Relaxed structures: Ti3Ni4

In Ti3Ni4, one Ti atom in 12 was replaced by Si, Y or Rh. All runs used one cell of 28 atoms, in which the atoms and the lattice relaxed.

Si substituting for Ti in Ti3Ni4 (R-3), 1 in 12, relaxed in r2SCAN:
28
Lattice="-0.0636 -6.3683 -3.3457 5.5521 3.203 -3.2753 5.5874 -3.1496 3.3861" pbc="T T T"
Ni 5.435 -3.191 -4.218
Ni 7.243 -4.902 -3.126
Ni 2.777 -3.741 -3.118
Ni 6.543 -0.837 -3.107
Ti 4.707 -5.198 -2.699
Ti 4.082 -1.575 -2.668
Si 8.023 -2.611 -2.503
Ti 0.663 -4.346 -2.311
Ti 8.792 -6.727 -2.161
Ti 6.967 1.497 -2.241
Ni 5.884 -3.066 -1.804
Ni 4.65 0.629 -1.849
Ni 9.352 -4.348 -1.733
Ni 2.499 -5.856 -1.58
Ni 6.385 -6.926 -1.474
Ni 1.758 -2.106 -1.423
Ni 8.559 -0.392 -1.357
Ti 4.025 -7.783 -1.054
Ti 2.126 0.388 -1.058
Ti 10.406 -2.161 -0.961
Ti 3.446 -3.58 -0.57
Ti 6.976 -4.825 -0.488
Ti 6.299 -0.992 -0.542
Ni 4.669 -5.703 -0.118
Ni 8.175 -2.633 -0.095
Ni 3.718 -1.079 -0.116
Ni 10.955 -0.033 0.001
Ni 5.549 -3.102 0.811

Si substituting for Ti in Ti3Ni4 (R-3), 1 in 12, relaxed in PBEsol:
28
Lattice="-0.0589 -6.3475 -3.3244 5.5278 3.1929 -3.2625 5.558 -3.142 3.3624" pbc="T T T"
Ni 5.417 -3.178 -4.197
Ni 7.21 -4.904 -3.105
Ni 2.774 -3.725 -3.102
Ni 6.502 -0.826 -3.088
Ti 4.694 -5.18 -2.687
Ti 4.063 -1.57 -2.654
Si 7.977 -2.607 -2.512
Ti 0.662 -4.329 -2.296
Ti 8.757 -6.711 -2.155
Ti 6.937 1.494 -2.232
Ni 5.851 -3.058 -1.787
Ni 4.629 0.626 -1.838
Ni 9.31 -4.336 -1.727
Ni 2.499 -5.838 -1.603
Ni 6.354 -6.911 -1.464
Ni 1.749 -2.1 -1.413
Ni 8.519 -0.393 -1.355
Ti 2.116 0.39 -1.055
Ti 4.004 -7.762 -1.047
Ti 10.359 -2.154 -0.963
Ti 3.428 -3.574 -0.569
Ti 6.949 -4.814 -0.486
Ti 6.266 -0.985 -0.539
Ni 4.652 -5.683 -0.123
Ni 8.135 -2.626 -0.102
Ni 3.706 -1.082 -0.118
Ni 10.911 -0.028 -0.01
Ni 5.519 -3.089 0.797

Si substituting for Ti in Ti3Ni4 (R-3), 1 in 12, relaxed in HSE06:
28
Lattice="-0.0576 -6.3619 -3.3248 5.5597 3.2209 -3.3051 5.5529 -3.1499 3.3624" pbc="T T T"
Ni 5.429 -3.18 -4.232
Ni 7.226 -4.925 -3.144
Ni 2.773 -3.726 -3.123
Ni 6.538 -0.783 -3.123
Ti 4.7 -5.179 -2.691
Ti 4.093 -1.565 -2.658
Si 8.009 -2.602 -2.57
Ti 0.688 -4.352 -2.295
Ti 6.962 1.53 -2.276
Ti 8.764 -6.711 -2.184
Ni 4.641 0.638 -1.869
Ni 9.339 -4.335 -1.764
Ni 5.911 -3.046 -1.825
Ni 2.536 -5.83 -1.608
Ni 6.366 -6.899 -1.488
Ni 1.759 -2.107 -1.415
Ni 8.542 -0.374 -1.387
Ti 2.115 0.39 -1.078
Ti 4.009 -7.771 -1.05
Ti 10.371 -2.168 -0.987
Ti 3.426 -3.564 -0.566
Ti 6.294 -0.971 -0.574
Ti 6.946 -4.826 -0.493
Ni 4.651 -5.705 -0.113
Ni 8.144 -2.631 -0.146
Ni 3.702 -1.042 -0.13
Ni 10.895 -0.034 -0.052
Ni 5.525 -3.088 0.785

Y substituting for Ti in Ti3Ni4 (R-3), 1 in 12, relaxed in r2SCAN:
28
Lattice="0.0639 -6.5234 -3.3572 5.6737 3.2534 -3.4484 5.5905 -3.2791 3.2838" pbc="T T T"
Ni 5.435 -3.325 -4.294
Ni 11.302 -6.446 -3.454
Ni 7.502 -5.551 -3.283
Ni 6.501 -0.486 -3.327
Ni 3.072 -3.745 -3.175
Y 7.732 -2.918 -2.975
Ti 4.991 -5.471 -2.841
Ti 4.226 -1.508 -2.802
Ti 9.087 -7.014 -2.382
Ti 7.149 1.572 -2.39
Ti 0.863 -4.32 -2.312
Ni 2.816 -6.012 -2.078
Ni 9.7 -4.515 -2.008
Ni 4.799 0.668 -1.896
Ni 6.604 -7.247 -1.553
Ni 5.373 -3.384 -1.617
Ni 1.819 -2.054 -1.567
Ni 8.611 -0.501 -1.58
Ti 4.217 -8.052 -1.161
Ti 10.529 -2.12 -1.236
Ti 2.244 0.388 -1.148
Ti 7.176 -5.017 -0.708
Ti 6.414 -1.183 -0.685
Ti 3.324 -3.663 -0.588
Ni 4.869 -5.795 -0.276
Ni 8.402 -2.765 -0.262
Ni 3.885 -1.227 -0.278
Ni 5.613 -3.271 0.811

Y substituting for Ti in Ti3Ni4 (R-3), 1 in 12, relaxed in PBEsol:
28
Lattice="0.0645 -6.488 -3.3349 5.6514 3.2352 -3.4259 5.5689 -3.2619 3.2619" pbc="T T T"
Ni 5.407 -3.305 -4.258
Ni 11.234 -6.436 -3.43
Ni 7.479 -5.512 -3.266
Ni 6.485 -0.485 -3.297
Ni 3.057 -3.725 -3.152
Y 7.704 -2.898 -2.959
Ti 4.982 -5.44 -2.828
Ti 4.207 -1.5 -2.786
Ti 9.041 -6.984 -2.362
Ti 7.126 1.575 -2.37
Ti 0.856 -4.313 -2.295
Ni 2.822 -5.974 -2.06
Ni 9.65 -4.493 -2
Ni 4.782 0.671 -1.891
Ni 5.358 -3.361 -1.613
Ni 1.816 -2.045 -1.554
Ni 8.59 -0.499 -1.568
Ni 6.579 -7.2 -1.547
Ti 4.203 -8.005 -1.153
Ti 10.494 -2.123 -1.23
Ti 2.224 0.385 -1.138
Ti 7.15 -4.981 -0.702
Ti 6.391 -1.177 -0.685
Ti 3.313 -3.649 -0.58
Ni 4.856 -5.764 -0.275
Ni 8.366 -2.751 -0.264
Ni 3.873 -1.218 -0.279
Ni 5.585 -3.258 0.809

Y substituting for Ti in Ti3Ni4 (R-3), 1 in 12, relaxed in HSE06:
28
Lattice="0.0811 -6.5367 -3.3596 5.6515 3.2426 -3.4467 5.5747 -3.2921 3.2695" pbc="T T T"
Ni 5.447 -3.341 -4.298
Ni 6.467 -0.509 -3.352
Ni 0.109 -6.397 -3.289
Ni 7.508 -5.583 -3.285
Ni 3.073 -3.763 -3.173
Y 7.706 -2.948 -2.981
Ti 4.966 -5.508 -2.84
Ti 4.212 -1.524 -2.793
Ti 9.109 -7.032 -2.398
Ti 7.124 1.525 -2.413
Ti 0.869 -4.301 -2.325
Ni 2.788 -6.04 -2.08
Ni 9.677 -4.501 -2.009
Ni 4.777 0.632 -1.889
Ni 6.613 -7.273 -1.568
Ni 5.366 -3.421 -1.622
Ni 1.827 -2.074 -1.576
Ni 8.55 -0.529 -1.597
Ti 4.226 -8.086 -1.166
Ti 10.483 -2.137 -1.244
Ti 2.256 0.384 -1.152
Ti 7.159 -5.068 -0.721
Ti 6.395 -1.185 -0.69
Ti 3.324 -3.661 -0.604
Ni 4.854 -5.828 -0.295
Ni 8.379 -2.787 -0.277
Ni 3.854 -1.224 -0.27
Ni 5.613 -3.274 0.803

Rh substituting for Ti in Ti3Ni4 (R-3), 1 in 12, relaxed in r2SCAN:
28
Lattice="-0.0067 -6.4056 -3.5222 5.5665 3.0319 -3.1821 5.6907 -3.0963 3.3274" pbc="T T T"
Ni 5.582 -3.319 -4.243
Ni 7.516 -5.048 -3.304
Ni 2.915 -3.75 -3.167
Ni 6.242 -0.881 -3.206
Ti 4.879 -5.372 -2.916
Ti 3.986 -1.585 -2.667
Rh 7.928 -2.669 -2.463
Ti 0.763 -4.348 -2.428
Ti 9.067 -6.792 -2.294
Ti 7.052 1.271 -2.181
Ni 2.664 -6.052 -1.868
Ni 9.579 -4.443 -1.86
Ni 4.716 0.559 -1.786
Ni 6.662 -6.95 -1.658
Ni 5.411 -3.269 -1.746
Ni 1.7 -2.019 -1.556
Ti 4.335 -7.809 -1.256
Ni 8.71 -0.406 -1.257
Ti 10.422 -2.231 -1.103
Ti 2.222 0.376 -0.899
Ti 7.161 -4.721 -0.777
Ti 3.238 -3.786 -0.6
Ti 6.43 -1.185 -0.626
Ni 4.926 -5.62 -0.37
Ni 3.823 -1.337 -0.139
Ni 8.359 -2.623 0.079
Ni 11.211 -0.232 0.067
Ni 5.636 -3.169 0.78

Rh substituting for Ti in Ti3Ni4 (R-3), 1 in 12, relaxed in PBEsol:
28
Lattice="-0.009 -6.3758 -3.4976 5.5381 3.0286 -3.1758 5.6512 -3.0838 3.3114" pbc="T T T"
Ni 5.563 -3.291 -4.214
Ni 7.472 -5.026 -3.298
Ni 6.216 -0.858 -3.205
Ni 2.909 -3.73 -3.144
Ti 4.856 -5.344 -2.897
Ti 3.962 -1.568 -2.67
Ti 0.759 -4.32 -2.417
Rh 7.87 -2.657 -2.442
Ti 9.006 -6.76 -2.275
Ti 7.021 1.277 -2.184
Ni 9.528 -4.429 -1.876
Ni 2.648 -6.019 -1.844
Ni 4.694 0.568 -1.786
Ni 6.621 -6.914 -1.651
Ni 5.359 -3.247 -1.722
Ni 1.69 -1.998 -1.556
Ti 4.31 -7.782 -1.259
Ni 8.655 -0.41 -1.25
Ti 10.35 -2.221 -1.101
Ti 2.203 0.382 -0.882
Ti 7.119 -4.686 -0.785
Ti 3.211 -3.765 -0.587
Ti 6.383 -1.173 -0.64
Ni 4.886 -5.599 -0.363
Ni 3.81 -1.322 -0.154
Ni 8.285 -2.597 0.099
Ni 11.137 -0.225 0.072
Ni 5.598 -3.16 0.782

Rh substituting for Ti in Ti3Ni4 (R-3), 1 in 12, relaxed in r2SCAN+rVV10:
28
Lattice="-0.0137 -6.3841 -3.5136 5.5473 3.0248 -3.1689 5.6725 -3.0818 3.3232" pbc="T T T"
Ni 5.559 -3.306 -4.236
Ni 7.476 -5.02 -3.288
Ni 2.905 -3.731 -3.157
Ni 6.224 -0.878 -3.191
Ti 4.857 -5.353 -2.905
Ti 3.974 -1.578 -2.655
Ti 0.759 -4.33 -2.419
Rh 7.909 -2.654 -2.447
Ti 9.028 -6.768 -2.284
Ti 7.023 1.274 -2.167
Ni 2.649 -6.026 -1.853
Ni 9.547 -4.434 -1.852
Ni 5.406 -3.26 -1.751
Ni 4.696 0.559 -1.777
Ni 6.635 -6.927 -1.653
Ni 1.687 -2.005 -1.551
Ti 4.316 -7.778 -1.25
Ni 8.677 -0.396 -1.248
Ti 10.376 -2.222 -1.093
Ti 2.211 0.378 -0.885
Ti 7.141 -4.702 -0.765
Ti 3.231 -3.765 -0.598
Ti 6.401 -1.179 -0.621
Ni 4.911 -5.595 -0.365
Ni 3.804 -1.328 -0.131
Ni 8.317 -2.607 0.098
Ni 11.166 -0.226 0.071
Ni 5.615 -3.156 0.779

Rh substituting for Ti in Ti3Ni4 (R-3), 1 in 12, relaxed in HSE06:
28
Lattice="-0.0113 -6.4235 -3.607 5.5583 2.9634 -3.1115 5.7245 -3.0464 3.3085" pbc="T T T"
Ni 5.534 -3.396 -4.373
Ni 7.506 -5.044 -3.314
Ni 2.918 -3.708 -3.219
Ni 6.253 -0.913 -3.156
Ti 4.873 -5.412 -2.978
Ti 4.02 -1.616 -2.563
Ti 9.084 -6.826 -2.394
Ti 0.794 -4.356 -2.446
Rh 8.031 -2.665 -2.445
Ti 7.012 1.238 -2.1
Ni 2.694 -6.028 -1.913
Ni 5.546 -3.357 -1.926
Ni 9.607 -4.524 -1.826
Ni 6.692 -6.95 -1.706
Ni 4.698 0.499 -1.733
Ni 1.679 -1.982 -1.581
Ti 4.364 -7.779 -1.299
Ni 8.695 -0.394 -1.232
Ti 10.371 -2.285 -1.1
Ti 7.217 -4.741 -0.805
Ti 2.232 0.388 -0.812
Ti 3.278 -3.766 -0.651
Ti 6.433 -1.254 -0.601
Ni 4.993 -5.587 -0.434
Ni 3.739 -1.322 -0.05
Ni 8.35 -2.679 0.146
Ni 5.62 -3.176 0.676
Ni 5.657 -3.25 3.106
